Relaxed structures: SiGe

In SiGe, every Si atom was replaced by C or Sn. Each began in the structure of SiGe, and the atoms and the lattice relaxed within its symmetry.

SnGe (P-3m1), relaxed in PBE (CP2K):
{"group": "P-3m1", "cell": {"a": 4.379, "c": 7.317}, "sites": [["Ge", "2d", "1/3", "2/3", 0.9505], ["Sn", "2d", "1/3", "2/3", 0.5807]]}
